Computed properties of Hf2Nb2CN3 (P-3m1)

This crystal was built from Hf2Zr2CN3 (P-3m1; itself made from HfN by substitution) by replacing Zr by Nb.

How was it computed?
Structure relaxed by r2SCAN in our DFT code. Relaxed separately: the hybrid HSE06 (our DFT code).

Computing times, on virtual CPUs of a shared AMD EPYC server
Method | k-points | One run
r2SCAN (our DFT code) | 14×14×4 | 51 s on 1 CPU
r2SCAN+rVV10 (VASP) | 14×14×4 | not given
OFR2 (VASP) | 14×14×4 | not given
HSE03 (our DFT code) | 11×11×3 | 49 s on 4 CPUs
HSE06 (our DFT code) | 11×11×3 | 50 s on 4 CPUs
PBEsol+DMFT (w2dynamics) | 16×16×4 | not given
One run is the wall time to compute the 8-atom cell from scratch, at fixed geometry with those k-points, plus any analysis of its bands, orbitals and charges, which differs between methods. DMFT's k-points and times are for primitive cells, which can have fewer atoms, and one run covers its bands and all the iterations of its loop.

The formation energy's elemental references include diamond-cubic C. The resistivity is only the part that phonons cause in a perfect, ordered crystal, by the Boltzmann equation with harmonic phonons and no thermal expansion. In tests, half of 74 compounds measured 1.1 to 2 times r2SCAN's value, or 1.2 to 2.1 times PBEsol's, in part from their defects. A quarter measured more, carbides often several times as much, and a few about a third less than was computed. Spin-orbit coupling is left out, and can matter with Hf: in tests with Ta, W, Re, Ir and Pt, leaving it out put the resistivity 4 to 36% low. The mean over directions is the inverse of the mean conductivity, and is near a polycrystal's value. HSE06 tends to make a metal's bands too wide and its moments too large, so a GGA is often nearer to measurement.

What does the calculation predict?
Property | Method and value
Formation energy (eV/atom) | r2SCAN gives −1.320, HSE06 gives −1.236
Volume per atom (Å³) | r2SCAN gives 11.33, HSE06 gives 11.20
Resistivity from phonons at 300 K (mean over directions), in μΩ cm | r2SCAN gives 51.4
Bulk modulus (GPa) | HSE06 gives 297

It has no band gap in r2SCAN, and the states at the Fermi level are mainly Hf d and Nb d. It has none in HSE03 or HSE06 either. Dynamical mean-field theory (PBEsol+DMFT in w2dynamics; U = 3.1 eV and J = 0.48 eV on Nb d; a static U of 6 eV on N p) describes the paramagnet at 600 K. Such results depend on U and J, and some true Mott insulators stay metals. The paramagnet is a Fermi liquid. It has a mass enhancement of 1.0 and no large unscreened d moment.

What is known of its stability?
At 0 K, r2SCAN finds no imaginary vibration in a supercell of 400 atoms.

Where are the atoms?
data_Hf2Nb2CN3
_symmetry_space_group_name_H-M 'P-3m1'
_symmetry_Int_Tables_number 164
_cell_length_a 3.081
_cell_length_b 3.081
_cell_length_c 11.021
_cell_angle_alpha 90
_cell_angle_beta 90
_cell_angle_gamma 120
loop_
_atom_site_label
_atom_site_fract_x
_atom_site_fract_y
_atom_site_fract_z
C1 0 0 0.5
N1 0 0 0.2434
N2 0 0 0
Nb1 0.6667 0.3333 0.1253
Hf1 0.3333 0.6667 0.3788